Relaxed structures: CoNiPI

In CoNiPI, every P atom was replaced by As or Sb. Each began in the structure of CoNiPI, and the atoms and the lattice relaxed within its symmetry.

CoNiPI (P3m1), unstable to distortion according to a learned potential, relaxed in rev-vdW-DF2 (VASP):
{"group": "P3m1", "cell": {"a": 3.699, "c": 6.542}, "sites": [["Co", "1b", "1/3", "2/3", 0.0936], ["I", "1c", "2/3", "1/3", 0.9063], ["Ni", "1c", "2/3", "1/3", 0.3313], ["P", "1b", "1/3", "2/3", 0.419]]}

CoNiAsI (P3m1), held on the lattice of CoNiPI, relaxed in rev-vdW-DF2 (VASP):
{"group": "P3m1", "cell": {"a": 3.699, "c": 6.543}, "sites": [["As", "1b", "1/3", "2/3", 0.4414], ["Co", "1b", "1/3", "2/3", 0.0903], ["I", "1c", "2/3", "1/3", 0.9056], ["Ni", "1c", "2/3", "1/3", 0.3129]]}
